Computed properties of AuNiSn2 (R3)

AuNiSn2 was built from AuCuSn2 (R3; itself made from SnCu by substitution) by replacing Cu by Ni.

VASP relaxed the cell in PBE, with PBE PAW potentials (Ni, Sn_d, Au), a 500 eV cutoff, Gaussian smearing of 0.1 eV. A copy was also relaxed with the machine-learned potential PET-OMat-S.

Computing times, on virtual CPUs of a shared server
Method | k-points | One run
PBE (VASP) | 5×5×5 | 1.9 min on 4 CPUs
LAK (VASP) | 5×5×5 | 5.6 min on 4 CPUs
PET-OMat-S | n/a | under 1 s on 1 CPU
One run is the wall time to compute the 12-atom cell from scratch, at fixed geometry with those k-points, plus any analysis of its bands, orbitals and charges, which differs between methods.

The density of states is a broadened average over interpolated bands, and can be 20% or more from the value at the Fermi level itself. The properties listed below are for a state with no moment on Ni.

Method | Formation energy (eV/atom) | Volume per atom (Å³) | Bulk modulus (GPa) | Density of states within 0.4 eV of E_F (states/eV per atom)
PBE | −0.192 | 20.49 | n/a | 0.48
PET-OMat-S | −0.192 | 20.39 | 92 | n/a

It has no band gap in PBE.

A sample of this composition has been made, with a cell that fits P-3m1 (Lange et al., 2006).

At 0 K, PET-OMat-S finds no imaginary vibration at the zone centre.

data_AuNiSn2
_symmetry_space_group_name_H-M 'R3'
_symmetry_Int_Tables_number 146
_cell_length_a 7.266
_cell_length_b 7.266
_cell_length_c 16.135
_cell_angle_alpha 90
_cell_angle_beta 90
_cell_angle_gamma 120
loop_
_atom_site_label
_atom_site_fract_x
_atom_site_fract_y
_atom_site_fract_z
Ni1 0 0 0.1661
Ni2 0 0 0.6675
Ni3 0 0 0.8347
Sn1 0.3504 0.3164 0.0879
Sn2 0.332 0.0033 0.2447
Au1 0 0 0.0008
Au2 0 0 0.3319
Au3 0 0 0.5015